Relaxed structures: HfNI

Sheets with different numbers of (0001) layers were taken from layered HfNI, stacked as in the bulk. Indices refer to the conventional cell of the ordered crystal (R-3m). Each sheet stands free in vacuum, and its atoms and in-plane lattice relaxed.

HfNI (R-3m), relaxed in LDA (SIESTA):
{"group": "R-3m", "cell": {"a": 3.639, "c": 30.977}, "sites": [["Hf", "6c", 0, 0, 0.1262], ["I", "6c", 0, 0, 0.3897], ["N", "6c", 0, 0, 0.1945]]}

A sheet of HfNI (R-3m), 1 layer, relaxed in PBE+D3(BJ) (VASP):
6
Lattice="3.6761 0 0 -1.8381 3.1836 0 0 0 19.9187" pbc="T T F"
I 0 2.122 6.495
Hf 0 0 8.693
N 1.838 1.061 9.088
N 0 0 10.83
Hf 1.838 1.061 11.226
I 0 2.122 13.424

A sheet of HfNI (R-3m), 1 layer, relaxed in LDA (SIESTA):
6
Lattice="3.639 0 0 -1.8195 3.1515 0 0 0 19.9187" pbc="T T F"
I 0 2.101 6.544
Hf 0 0 8.707
N 1.82 1.05 9.097
N 0 0 10.822
Hf 1.82 1.05 11.212
I 0 2.101 13.375

A sheet of HfNI (R-3m), 2 layers, relaxed in PBE+D3(BJ) (VASP):
12
Lattice="3.675 0 0 -1.8375 3.1827 0 0 0 30.3195" pbc="T T F"
I 0 2.122 6.489
Hf 0 0 8.688
N 1.838 1.061 9.083
N 0 0 10.825
Hf 1.838 1.061 11.22
I 0 2.122 13.415
I 0 0 16.905
Hf 1.838 1.061 19.099
N 0 2.122 19.495
N 1.838 1.061 21.236
Hf 0 2.122 21.632
I 0 0 23.83

A sheet of HfNI (R-3m), 2 layers, relaxed in LDA (SIESTA):
12
Lattice="3.6394 0 0 -1.8197 3.1518 0 0 0 30.3195" pbc="T T F"
I 0 2.101 6.585
Hf 0 0 8.748
N 1.82 1.051 9.138
N 0 0 10.864
Hf 1.82 1.051 11.253
I 0 2.101 13.417
I 0 0 16.903
Hf 1.82 1.051 19.067
N 0 2.101 19.456
N 1.82 1.051 21.182
Hf 0 2.101 21.572
I 0 0 23.734
